Relaxed structures: CaTiF5

The amount of Pb in CaTiF5 was varied, by putting it in place of one Ti atom in cells of 42 and 28 atoms. In each cell the atoms and the lattice relaxed.

Pb substituting for Ti in CaTiF5 (C2/c), 16.7% Pb, spin-polarized, relaxed in r2SCAN:
{"group": "P-1", "cell": {"a": 7.779, "b": 9.046, "c": 10.681, "alpha": 68.37, "beta": 80.14, "gamma": 65.28}, "sites": [["Ca", "2i", 0.2331, 0.1707, 0.6688], ["Ca", "2i", 0.2386, 0.8179, 0.3661], ["Ca", "2i", 0.253, 0.485, 0.0292], ["F", "2i", 0.0021, 0.7025, 0.4785], ["F", "2i", 0.0143, 0.6071, 0.8722], ["F", "2i", 0.0201, 0.0516, 0.7567], ["F", "2i", 0.1373, 0.0944, 0.3694], ["F", "2i", 0.1408, 0.7015, 0.0939], ["F", "2i", 0.1462, 0.4298, 0.6974], ["F", "2i", 0.2391, 0.7167, 0.6157], ["F", "2i", 0.245, 0.3649, 0.2801], ["F", "2i", 0.2919, 0.0625, 0.8918], ["F", "2i", 0.3673, 0.9165, 0.1595], ["F", "2i", 0.3942, 0.2184, 0.0181], ["F", "2i", 0.4022, 0.5495, 0.3502], ["F", "2i", 0.4139, 0.9004, 0.6644], ["F", "2i", 0.4547, 0.5833, 0.8635], ["F", "2i", 0.4744, 0.2334, 0.5392], ["Pb", "1a", 0, 0, 0], ["Ti", "1d", 0.5, 0, 0], ["Ti", "2i", 0.0026, 0.665, 0.6746], ["Ti", "2i", 0.4989, 0.6722, 0.6651]]}

Pb substituting for Ti in CaTiF5 (C2/c), 16.7% Pb, spin-polarized, relaxed in PBEsol:
{"group": "P-1", "cell": {"a": 7.774, "b": 9.101, "c": 10.828, "alpha": 66.99, "beta": 79.88, "gamma": 65.14}, "sites": [["Ca", "2i", 0.2367, 0.1663, 0.6706], ["Ca", "2i", 0.2383, 0.8193, 0.3654], ["Ca", "2i", 0.2555, 0.4813, 0.0272], ["F", "2i", 0.0081, 0.2856, 0.5193], ["F", "2i", 0.0132, 0.0622, 0.7592], ["F", "2i", 0.0206, 0.5956, 0.8698], ["F", "2i", 0.1262, 0.0978, 0.3624], ["F", "2i", 0.1378, 0.4283, 0.6925], ["F", "2i", 0.1395, 0.7006, 0.0804], ["F", "2i", 0.2442, 0.7049, 0.6173], ["F", "2i", 0.2478, 0.359, 0.2821], ["F", "2i", 0.2947, 0.0528, 0.8917], ["F", "2i", 0.3721, 0.9114, 0.1633], ["F", "2i", 0.3833, 0.2206, 0.012], ["F", "2i", 0.3902, 0.5502, 0.3512], ["F", "2i", 0.404, 0.8977, 0.662], ["F", "2i", 0.4591, 0.5788, 0.8617], ["F", "2i", 0.4767, 0.2309, 0.5388], ["Pb", "1a", 0, 0, 0], ["Ti", "1d", 0.5, 0, 0], ["Ti", "2i", 0.0031, 0.6619, 0.6749], ["Ti", "2i", 0.4994, 0.3309, 0.3353]]}

Pb substituting for Ti in CaTiF5 (C2/c), 16.7% Pb, spin-polarized, relaxed in r2SCAN+rVV10 (doubtful: this method may have relaxed the cell to another structure than the given one):
{"group": "P-1", "cell": {"a": 7.722, "b": 8.557, "c": 9.79, "alpha": 74.87, "beta": 82.99, "gamma": 67.78}, "sites": [["Ca", "2i", 0.2261, 0.1744, 0.6576], ["Ca", "2i", 0.2371, 0.8135, 0.3542], ["Ca", "2i", 0.2486, 0.4959, 0.034], ["F", "2i", 0.0078, 0.3511, 0.1143], ["F", "2i", 0.0336, 0.6646, 0.4672], ["F", "2i", 0.0404, 0.0196, 0.7422], ["F", "2i", 0.1492, 0.4365, 0.7191], ["F", "2i", 0.1582, 0.0924, 0.4083], ["F", "2i", 0.1757, 0.7156, 0.1333], ["F", "2i", 0.2298, 0.7394, 0.6138], ["F", "2i", 0.2399, 0.3739, 0.2814], ["F", "2i", 0.2761, 0.0831, 0.8941], ["F", "2i", 0.354, 0.954, 0.1643], ["F", "2i", 0.4322, 0.5418, 0.3645], ["F", "2i", 0.4351, 0.2276, 0.0155], ["F", "2i", 0.4398, 0.9047, 0.6861], ["F", "2i", 0.4434, 0.5865, 0.8655], ["F", "2i", 0.4744, 0.2282, 0.5426], ["Pb", "1a", 0, 0, 0], ["Ti", "1d", 0.5, 0, 0], ["Ti", "2i", 0.0008, 0.6759, 0.6725], ["Ti", "2i", 0.4931, 0.6811, 0.6642]]}

Pb substituting for Ti in CaTiF5 (C2/c), 16.7% Pb, spin-polarized, relaxed in HISS:
{"group": "P-1", "cell": {"a": 7.812, "b": 9.156, "c": 10.98, "alpha": 66.73, "beta": 79.89, "gamma": 65.0}, "sites": [["Ca", "2i", 0.2357, 0.1687, 0.6668], ["Ca", "2i", 0.2372, 0.8164, 0.3689], ["Ca", "2i", 0.256, 0.4789, 0.028], ["F", "2i", 0.0071, 0.0746, 0.7624], ["F", "2i", 0.0132, 0.2766, 0.5172], ["F", "2i", 0.0229, 0.5912, 0.8716], ["F", "2i", 0.1264, 0.0974, 0.3535], ["F", "2i", 0.1337, 0.4277, 0.691], ["F", "2i", 0.1416, 0.7054, 0.0699], ["F", "2i", 0.2455, 0.7031, 0.6152], ["F", "2i", 0.2503, 0.3599, 0.2759], ["F", "2i", 0.307, 0.0521, 0.8913], ["F", "2i", 0.3683, 0.9194, 0.1517], ["F", "2i", 0.3854, 0.2174, 0.0081], ["F", "2i", 0.3899, 0.5536, 0.3471], ["F", "2i", 0.3996, 0.8976, 0.6641], ["F", "2i", 0.458, 0.5765, 0.8626], ["F", "2i", 0.4762, 0.232, 0.5371], ["Pb", "1a", 0, 0, 0], ["Ti", "1d", 0.5, 0, 0], ["Ti", "2i", 0.0023, 0.6622, 0.677], ["Ti", "2i", 0.4998, 0.6682, 0.6664]]}

Pb substituting for Ti in CaTiF5 (C2/c), 16.7% Pb, spin-polarized, relaxed in HSE06:
{"group": "P-1", "cell": {"a": 7.831, "b": 9.175, "c": 11.018, "alpha": 66.64, "beta": 79.9, "gamma": 65.02}, "sites": [["Ca", "2i", 0.2359, 0.169, 0.6661], ["Ca", "2i", 0.2367, 0.816, 0.3692], ["Ca", "2i", 0.256, 0.4793, 0.0275], ["F", "2i", 0.0064, 0.0764, 0.7622], ["F", "2i", 0.0142, 0.2763, 0.5169], ["F", "2i", 0.023, 0.5907, 0.8715], ["F", "2i", 0.125, 0.0978, 0.3532], ["F", "2i", 0.1318, 0.4281, 0.6911], ["F", "2i", 0.1439, 0.7058, 0.0676], ["F", "2i", 0.2458, 0.7023, 0.6145], ["F", "2i", 0.2511, 0.3593, 0.275], ["F", "2i", 0.3075, 0.0518, 0.8907], ["F", "2i", 0.3679, 0.9194, 0.1516], ["F", "2i", 0.3849, 0.2178, 0.0074], ["F", "2i", 0.3889, 0.5529, 0.3471], ["F", "2i", 0.3988, 0.8976, 0.6628], ["F", "2i", 0.4577, 0.5766, 0.862], ["F", "2i", 0.4768, 0.2317, 0.538], ["Pb", "1a", 0, 0, 0], ["Ti", "1d", 0.5, 0, 0], ["Ti", "2i", 0.0018, 0.6621, 0.6772], ["Ti", "2i", 0.4994, 0.6682, 0.6663]]}

Pb substituting for Ti in CaTiF5 (C2/c), 25% Pb, spin-polarized, relaxed in r2SCAN:
{"group": "P-1", "cell": {"a": 6.552, "b": 7.796, "c": 8.745, "alpha": 94.88, "beta": 100.29, "gamma": 112.4}, "sites": [["Ca", "2i", 0.1887, 0.2436, 0.6397], ["Ca", "2i", 0.3891, 0.7568, 0.8978], ["F", "2i", 0.0132, 0.7469, 0.8191], ["F", "2i", 0.0233, 0.4251, 0.7258], ["F", "2i", 0.1826, 0.9976, 0.439], ["F", "2i", 0.2234, 0.5563, 0.0556], ["F", "2i", 0.2425, 0.4296, 0.4566], ["F", "2i", 0.2919, 0.2065, 0.8872], ["F", "2i", 0.34, 0.9533, 0.0852], ["F", "2i", 0.3834, 0.8448, 0.6424], ["F", "2i", 0.4467, 0.763, 0.354], ["F", "2i", 0.4851, 0.4452, 0.236], ["Pb", "1a", 0, 0, 0], ["Ti", "1f", 0.5, 0, 0.5], ["Ti", "2i", 0.223, 0.5019, 0.2575]]}

Pb substituting for Ti in CaTiF5 (C2/c), 25% Pb, spin-polarized, relaxed in PBEsol:
{"group": "P-1", "cell": {"a": 6.531, "b": 7.804, "c": 8.773, "alpha": 95.23, "beta": 99.69, "gamma": 112.31}, "sites": [["Ca", "2i", 0.1905, 0.2453, 0.6402], ["Ca", "2i", 0.3901, 0.7574, 0.9], ["F", "2i", 0.0139, 0.7456, 0.8216], ["F", "2i", 0.0241, 0.4259, 0.724], ["F", "2i", 0.1834, 0.9936, 0.4445], ["F", "2i", 0.2266, 0.5602, 0.0587], ["F", "2i", 0.2405, 0.4251, 0.4543], ["F", "2i", 0.2877, 0.2042, 0.884], ["F", "2i", 0.3398, 0.9557, 0.0833], ["F", "2i", 0.394, 0.8498, 0.6459], ["F", "2i", 0.444, 0.7632, 0.3565], ["F", "2i", 0.488, 0.4468, 0.2353], ["Pb", "1a", 0, 0, 0], ["Ti", "1f", 0.5, 0, 0.5], ["Ti", "2i", 0.2231, 0.5017, 0.2582]]}

Pb substituting for Ti in CaTiF5 (C2/c), 25% Pb, spin-polarized, relaxed in r2SCAN+rVV10:
{"group": "P-1", "cell": {"a": 6.524, "b": 7.701, "c": 8.713, "alpha": 94.46, "beta": 100.61, "gamma": 112.78}, "sites": [["Ca", "2i", 0.1892, 0.2429, 0.6409], ["Ca", "2i", 0.3867, 0.7549, 0.8963], ["F", "2i", 0.0166, 0.7543, 0.8136], ["F", "2i", 0.028, 0.428, 0.729], ["F", "2i", 0.1828, 0.0006, 0.4356], ["F", "2i", 0.2191, 0.5489, 0.053], ["F", "2i", 0.2435, 0.4332, 0.4596], ["F", "2i", 0.2971, 0.2104, 0.8902], ["F", "2i", 0.3402, 0.9505, 0.088], ["F", "2i", 0.3755, 0.8395, 0.6392], ["F", "2i", 0.4462, 0.7645, 0.3511], ["F", "2i", 0.4835, 0.4425, 0.2376], ["Pb", "1a", 0, 0, 0], ["Ti", "1f", 0.5, 0, 0.5], ["Ti", "2i", 0.2211, 0.4998, 0.2574]]}

Pb substituting for Ti in CaTiF5 (C2/c), 25% Pb, spin-polarized, relaxed in HSE06:
{"group": "P-1", "cell": {"a": 6.604, "b": 7.936, "c": 8.744, "alpha": 95.55, "beta": 99.46, "gamma": 111.74}, "sites": [["Ca", "2i", 0.1821, 0.2406, 0.6349], ["Ca", "2i", 0.3929, 0.7613, 0.8997], ["F", "2i", 0.0048, 0.7326, 0.8268], ["F", "2i", 0.007, 0.4151, 0.7179], ["F", "2i", 0.1831, 0.9955, 0.4425], ["F", "2i", 0.2326, 0.5678, 0.0604], ["F", "2i", 0.239, 0.4246, 0.4522], ["F", "2i", 0.2789, 0.1997, 0.8801], ["F", "2i", 0.3375, 0.9578, 0.0801], ["F", "2i", 0.3898, 0.8543, 0.6482], ["F", "2i", 0.453, 0.7569, 0.3603], ["F", "2i", 0.4824, 0.444, 0.2328], ["Pb", "1a", 0, 0, 0], ["Ti", "1f", 0.5, 0, 0.5], ["Ti", "2i", 0.2281, 0.5056, 0.2585]]}
